Computed properties of MnLi3 (P4/mmm)

This crystal was built from MnZn3 (Pm-3m) by replacing Zn by Li.

How was it computed?
VASP relaxed the cell in PBE, with PBE PAW potentials (Li_sv, Mn_pv), a 520 eV cutoff, Gaussian smearing of 0.1 eV. A copy was also relaxed with the machine-learned potential PET-OMat-S.

Computing times, on virtual CPUs of a shared server
Method | k-points | One run
PBE (VASP) | 10×10×6 | 3.4 min on 4 CPUs
PET-OMat-S | n/a | under 1 s on 1 CPU
One run is the wall time to compute the 8-atom cell from scratch, at fixed geometry with those k-points, plus any analysis of its bands, orbitals and charges, which differs between methods.

The cell's proportions changed by 66% as it relaxed. A machine-learned potential finds that this structure, once disturbed, distorts and gains at least 17 meV per atom. The density of states is a broadened average over interpolated bands, and can be 20% or more from the value at the Fermi level itself. The formation energy's elemental references include antiferromagnetic fcc Mn. Bulk MnLi3 was computed with one antiparallel order, which can lower its symmetry. At its relaxed geometry under PBE, the parallel order ends about 45 meV per magnetic atom higher, and no other order was tried.

What does the calculation predict?
Property | Method and value
Formation energy (eV/atom) | PBE gives 0.262, PET-OMat-S gives 0.266
Volume per atom (Å³) | PBE gives 16.74, PET-OMat-S gives 16.61
Density of states within 0.4 eV of E_F (states/eV per atom) | PBE gives 0.76

It has no band gap in PBE, and the states at the Fermi level are mainly Mn d.

What is known of its stability?
At 0 K, PET-OMat-S finds it unstable, with imaginary vibration at the zone centre (down to 80i cm⁻¹). In PBE it is unstable against its elements.

Where are the atoms?
The crystal is tetragonal (P4/mmm). Its 8-atom cell in extended XYZ format, in Å:
8
Lattice="4.911 0 0 0 4.911 0 0 0 5.5516" pbc="T T T"
Mn 0 0 0
Mn 0 0 2.776
Li 0 2.456 1.388
Li 2.456 2.456 0
Li 2.456 0 1.388
Li 0 2.456 4.164
Li 2.456 2.456 2.776
Li 2.456 0 4.164